Orthorhombic CrFePt2 from first principles

CrFePt2 was built from MnFePt2 (Pmmm; itself made from NiFe by substitution) by replacing Mn by Cr.

Method
Quantum ESPRESSO relaxed the cell in PBE, with GBRV 1.5 ultrasoft PBE pseudopotentials, cutoffs of 45 Ry for the orbitals and 360 Ry for the density, and Gaussian smearing of 0.1 eV. That geometry also served for r2SCAN (VASP). A copy was also relaxed with the machine-learned potential PET-OMat-S.

Computing times, on virtual CPUs of a shared server
Method | k-points | One run
PBE (Quantum ESPRESSO) | 9×9×7 | 3.3 min on 16 CPUs
r2SCAN (VASP) | 9×9×7 | not given
PET-OMat-S | n/a | under 1 s on 1 CPU
One run is the wall time to compute the 8-atom cell from scratch, at fixed geometry with those k-points, plus any analysis of its bands, orbitals and charges, which differs between methods.

The density of states is a broadened average over interpolated bands, and can be 20% or more from the value at the Fermi level itself. Bulk CrFePt2 was computed with one antiparallel order, which can lower its symmetry. At its relaxed geometry under PBE, the parallel order ends about 220 meV per magnetic atom higher, and no other order was tried.

Structure
The crystal is orthorhombic (Pmmm). Its 8-atom cell in fractional coordinates:
a, b, c = 4.659, 4.659, 5.452 Å; α, β, γ = 90°, 90°, 107.62°
Cr 0 0 0
Cr 0.5 0.5 0
Fe 0 0 0.5
Fe 0.5 0.5 0.5
Pt 0.5 0 0.7499
Pt 0.5 0 0.2501
Pt 0 0.5 0.7499
Pt 0 0.5 0.2501

Properties
Property | PBE | PET-OMat-S | r2SCAN
Formation energy (eV/atom) | −0.269 | −0.187 | n/a
Volume per atom (Å³) | 14.10 | 13.38 | n/a
Bulk modulus (GPa) | n/a | 168 | n/a
Density of states within 0.4 eV of E_F (states/eV per atom) | 0.88 | n/a | 0.69

It has no band gap in PBE, and the states at the Fermi level are mainly Cr d, Fe d and Pt d.

Stability
At 0 K, PET-OMat-S finds no imaginary vibration in a supercell of 64 atoms.